Relaxed structures: Zr3Ti11MoN15

A second Mo atom was put on Ti sites at different distances from the first, in Mo-doped ZrTi4N5. All runs used one cell of 30 atoms, in which the atoms and the lattice relaxed.

Zr3Ti11MoN15 (Cm), relaxed in r2SCAN:
{"group": "Cm", "cell": {"a": 10.117, "b": 9.17, "c": 7.484, "beta": 119.42}, "sites": [["Mo", "2a", 0.1982, 0, 0.2867], ["N", "2a", 0.106, 0.5, 0.3947], ["N", "2a", 0.2035, 0, 0.8097], ["N", "2a", 0.2968, 0.5, 0.1939], ["N", "2a", 0.3937, 0, 0.6128], ["N", "2a", 0.4916, 0.5, 0.989], ["N", "4b", 0.0007, 0.3337, 0.0003], ["N", "4b", 0.1047, 0.1704, 0.3974], ["N", "4b", 0.2024, 0.3323, 0.8071], ["N", "4b", 0.2997, 0.1739, 0.1875], ["N", "4b", 0.3954, 0.3336, 0.6055], ["Ti", "2a", 0.108, 0.5, 0.9077], ["Ti", "2a", 0.2995, 0.5, 0.6966], ["Ti", "2a", 0.4002, 0, 0.0973], ["Ti", "4b", 0.1023, 0.1624, 0.9144], ["Ti", "4b", 0.1919, 0.3307, 0.2895], ["Ti", "4b", 0.3076, 0.1688, 0.715], ["Ti", "4b", 0.4003, 0.3373, 0.0913], ["Zr", "2a", 0.0013, 0, 0.4974], ["Zr", "4b", 0.4955, 0.1641, 0.4993]]}

Zr3Ti11MoN15 (Cm), relaxed in PBEsol:
{"group": "Cm", "cell": {"a": 10.047, "b": 9.102, "c": 7.429, "beta": 119.44}, "sites": [["Mo", "2a", 0.1979, 0, 0.2887], ["N", "2a", 0.1065, 0.5, 0.3942], ["N", "2a", 0.2038, 0, 0.81], ["N", "2a", 0.2965, 0.5, 0.1927], ["N", "2a", 0.3933, 0, 0.6114], ["N", "2a", 0.4933, 0.5, 0.991], ["N", "4b", 0.0005, 0.3336, 0.0004], ["N", "4b", 0.1053, 0.1699, 0.3971], ["N", "4b", 0.2028, 0.3322, 0.8082], ["N", "4b", 0.299, 0.1723, 0.1875], ["N", "4b", 0.3947, 0.3335, 0.6055], ["Ti", "2a", 0.1059, 0.5, 0.9068], ["Ti", "2a", 0.2997, 0.5, 0.6994], ["Ti", "2a", 0.4004, 0, 0.0968], ["Ti", "4b", 0.1014, 0.1637, 0.9114], ["Ti", "4b", 0.1938, 0.3316, 0.2906], ["Ti", "4b", 0.3062, 0.1685, 0.7127], ["Ti", "4b", 0.4004, 0.3366, 0.0925], ["Zr", "2a", 0.0009, 0, 0.4985], ["Zr", "4b", 0.4967, 0.1645, 0.4994]]}

Zr3Ti10Mo2N15 (P1), close pair, relaxed in r2SCAN:
30
Lattice="5.0739 -4.596 0.0265 5.0703 4.592 0.006 -3.6678 -0.0132 6.5057" pbc="T T T"
N 0.093 -0.076 0.045
N 5.06 1.531 0.016
Mo 3.795 -3.107 0.536
Ti 3.639 -0.014 0.616
Ti 3.691 3.121 0.556
N 2.301 1.536 1.248
N 2.322 -1.552 1.268
N 7.367 -0.018 1.263
Ti 5.944 -1.598 1.884
Ti 5.959 1.547 1.864
Ti 0.931 -0.006 2.01
N 4.691 -3.078 2.605
N 4.732 0.002 2.571
N 4.688 3.06 2.582
Zr 3.241 1.521 3.21
Zr 3.227 -4.598 3.295
Zr 3.277 -1.508 3.287
N 1.774 3.05 3.941
N 1.795 -3.045 3.956
N 1.775 -0.018 3.962
Ti 0.543 1.535 4.645
Ti 0.51 -1.6 4.663
Mo 5.47 0.011 4.709
N 4.09 1.6 5.245
N 4.122 -1.633 5.308
N -0.901 -0.012 5.253
Ti 2.832 0.013 5.872
Ti 2.785 3.047 5.932
Ti 2.714 -3.091 5.973
N 1.442 -1.463 6.502

Zr3Ti10Mo2N15 (P1), close pair, relaxed in PBEsol:
30
Lattice="5.0381 -4.5579 0.0223 5.0334 4.5527 0.0045 -3.645 -0.0108 6.4603" pbc="T T T"
N 0.079 -0.056 0.039
N 5.026 1.517 0.012
Mo 3.736 -3.078 0.56
Ti 3.632 -0.008 0.615
Ti 3.675 3.077 0.574
N 2.298 -1.535 1.249
N 7.305 -0.022 1.249
N 2.289 1.523 1.234
Ti 5.918 -1.574 1.88
Ti 5.925 1.526 1.866
Ti 0.933 -0.004 1.978
N 4.671 -3.052 2.583
N 4.696 -0.001 2.552
N 4.66 3.034 2.56
Zr 3.211 1.507 3.2
Zr 3.208 -4.557 3.258
Zr 3.244 -1.502 3.257
N 1.775 -3.019 3.922
N 1.754 -0.018 3.933
N 1.756 3.03 3.913
Ti 0.488 -1.565 4.607
Mo 5.453 0.013 4.648
Ti 0.515 1.52 4.6
N -0.898 -0.01 5.222
N 4.067 1.57 5.214
N 4.098 -1.592 5.269
Ti 2.779 0.013 5.834
Ti 2.717 -3.067 5.912
Ti 2.754 3.023 5.879
N 1.423 -1.476 6.454

Zr3Ti10Mo2N15 (C2/m), far pair, relaxed in r2SCAN:
{"group": "C2/m", "cell": {"a": 10.099, "b": 9.168, "c": 7.508, "beta": 119.32}, "sites": [["Mo", "4i", 0.2107, 0, 0.3032], ["N", "2a", 0, 0, 0], ["N", "4g", 0, 0.3335, 0], ["N", "4i", 0.1015, 0.5, 0.3778], ["N", "4i", 0.2041, 0, 0.8082], ["N", "8j", 0.1041, 0.1697, 0.3969], ["N", "8j", 0.2002, 0.3259, 0.8121], ["Ti", "4i", 0.108, 0.5, 0.9051], ["Ti", "8j", 0.1011, 0.1609, 0.9124], ["Ti", "8j", 0.1931, 0.3297, 0.2892], ["Zr", "2c", 0, 0, 0.5], ["Zr", "4h", 0, 0.339, 0.5]]}

Zr3Ti10Mo2N15 (C2/m), far pair, relaxed in PBEsol:
{"group": "C2/m", "cell": {"a": 10.042, "b": 9.099, "c": 7.444, "beta": 119.32}, "sites": [["Mo", "4i", 0.2084, 0, 0.8019], ["N", "2c", 0, 0, 0.5], ["N", "4h", 0, 0.3337, 0.5], ["N", "4i", 0.1029, 0.5, 0.8816], ["N", "4i", 0.2044, 0, 0.3087], ["N", "8j", 0.1046, 0.1692, 0.8962], ["N", "8j", 0.2005, 0.3272, 0.3118], ["Ti", "4i", 0.1057, 0.5, 0.4052], ["Ti", "8j", 0.101, 0.1621, 0.4113], ["Ti", "8j", 0.1946, 0.3304, 0.7906], ["Zr", "2a", 0, 0, 0], ["Zr", "4g", 0, 0.3377, 0]]}
